Relaxed structures: Na3LuCl6

In Na3LuCl6, every Lu atom was replaced by Sc, Y or In. Each began in the structure of Na3LuCl6, and the atoms and the lattice relaxed within its symmetry.

Na3LuCl6 (R-3), relaxed in LDA (VASP):
{"group": "R-3", "cell": {"a": 6.829, "c": 17.876}, "sites": [["Cl", "18f", 0.0229, 0.3811, 0.2519], ["Lu", "3b", 0, 0, 0.5], ["Na", "3a", 0, 0, 0], ["Na", "6c", 0, 0, 0.3011]]}

Na3LuCl6 (R-3), relaxed in WC (SIESTA):
{"group": "R-3", "cell": {"a": 7.112, "c": 18.004}, "sites": [["Cl", "18f", 0.0265, 0.724, 0.5858], ["Lu", "3b", 0, 0, 0.5], ["Na", "3a", 0, 0, 0], ["Na", "6c", 0, 0, 0.2952]]}

Na3ScCl6 (R-3), relaxed in PBEsol (GPAW):
{"group": "R-3", "cell": {"a": 6.96, "c": 17.524}, "sites": [["Cl", "18f", 0.0274, 0.7269, 0.5831], ["Na", "3a", 0, 0, 0], ["Na", "6c", 0, 0, 0.2949], ["Sc", "3b", 0, 0, 0.5]]}

Na3YCl6 (R-3), relaxed in PBEsol (GPAW):
{"group": "R-3", "cell": {"a": 7.008, "c": 18.466}, "sites": [["Cl", "18f", 0.023, 0.7154, 0.5861], ["Na", "3a", 0, 0, 0], ["Na", "6c", 0, 0, 0.3011], ["Y", "3b", 0, 0, 0.5]]}

Na3InCl6 (R-3), relaxed in LDA (VASP):
{"group": "R-3", "cell": {"a": 6.85, "c": 17.395}, "sites": [["Cl", "18f", 0.0261, 0.3866, 0.2514], ["In", "3b", 0, 0, 0.5], ["Na", "3a", 0, 0, 0], ["Na", "6c", 0, 0, 0.2976]]}

Na3InCl6 (R-3), relaxed in WC (SIESTA):
{"group": "R-3", "cell": {"a": 7.14, "c": 17.6}, "sites": [["Cl", "18f", 0.0283, 0.3005, 0.5859], ["In", "3b", 0, 0, 0.5], ["Na", "3a", 0, 0, 0], ["Na", "6c", 0, 0, 0.292]]}

Na3ScCl6 (R-3), held on the lattice of Na3LuCl6, relaxed in PBEsol (GPAW):
{"group": "R-3", "cell": {"a": 7.0, "c": 18.123}, "sites": [["Cl", "18f", 0.0248, 0.7279, 0.5823], ["Na", "3a", 0, 0, 0], ["Na", "6c", 0, 0, 0.2986], ["Sc", "3b", 0, 0, 0.5]]}
